Crystal record: V3Co2Al (Fd-3m)

The starting structure is that of Nb3Co2Si (Fd-3m), with Nb replaced by V, and Si replaced by Al.

Method
VASP relaxed the atoms and the lattice in PBE, with PBE PAW potentials (Al, V_pv, Co), a 520 eV cutoff, Gaussian smearing of 0.1 eV and 4×4×4 k-points along the computed cell's own vectors. The spins are collinear and spin–orbit coupling is left out, so no moment has an orbital part. An atom's moment is the part within a sphere round it, so the atoms' moments needn't add up to the cell's.

Computing times, on virtual CPUs of a shared Intel Xeon server
Method | k-points | Work | Runs | Total CPU time
PBE (VASP) | 4×4×4 | 1 cell of 24 atoms, relaxed | 2 | 44 min
A total includes any relaxation, mostly from another method's geometry, and further runs for band edges, spin states, other properties or references, whose cells and meshes can differ.

The PBE formation energy is against the pure elements, each relaxed by the same method, and has no fitted corrections. In a test on known compounds, such values lay typically 0.05 eV per atom from measured enthalpies, and over 0.18 in one case of ten. It doesn't show whether the crystal is stable against other compounds.

Structure
The crystal is cubic (Fd-3m). Its 24-atom cell in JSON:
{"lattice_angstrom": [[0.0, 5.3553, 5.3553], [5.3553, 0.0, 5.3553], [5.3553, 5.3553, 0.0]], "species": ["Al", "Al", "Al", "Al", "V", "V", "V", "V", "V", "V", "V", "V", "V", "V", "V", "V", "Co", "Co", "Co", "Co", "Co", "Co", "Co", "Co"], "fractional": [[0.625, 0.125, 0.625], [0.625, 0.625, 0.125], [0.125, 0.625, 0.625], [0.625, 0.625, 0.625], [0.4411, 0.4411, 0.0589], [0.1911, 0.8089, 0.8089], [0.8089, 0.1911, 0.1911], [0.1911, 0.1911, 0.8089], [0.1911, 0.8089, 0.1911], [0.8089, 0.1911, 0.8089], [0.0589, 0.4411, 0.0589], [0.0589, 0.4411, 0.4411], [0.4411, 0.0589, 0.0589], [0.4411, 0.0589, 0.4411], [0.8089, 0.8089, 0.1911], [0.0589, 0.0589, 0.4411], [0.4075, 0.7774, 0.4075], [0.8425, 0.8425, 0.4726], [0.4726, 0.8425, 0.8425], [0.8425, 0.8425, 0.8425], [0.7774, 0.4075, 0.4075], [0.4075, 0.4075, 0.4075], [0.4075, 0.4075, 0.7774], [0.8425, 0.4726, 0.8425]]}

Spin moments in μB, in the same order of atoms:
PBE: −0.01 −0.01 −0.01 −0.01 0.28 0.28 0.28 0.28 0.28 0.28 0.28 0.28 0.28 0.28 0.28 0.28 0.17 0.17 0.17 0.17 0.17 0.17 0.17 0.17

Results
Property | Method and value
Net spin moment of the 24-atom cell | PBE gives 5.19 μB
Formation energy | PBE gives −0.134 eV/atom
Volume | PBE gives 12.80 Å³ per atom

In PBE the state given has parallel spins, and no gap or one of under 0.1 eV. Its spins started with sizes of 2.5 μB on V and 2.5 μB on Co. The crystal was relaxed from a start with parallel spins. No other order was tried, so the true one is left open. The relaxation kept the symmetry of the atoms and their starting spins. Any distortions of under 0.02 Å were then averaged out.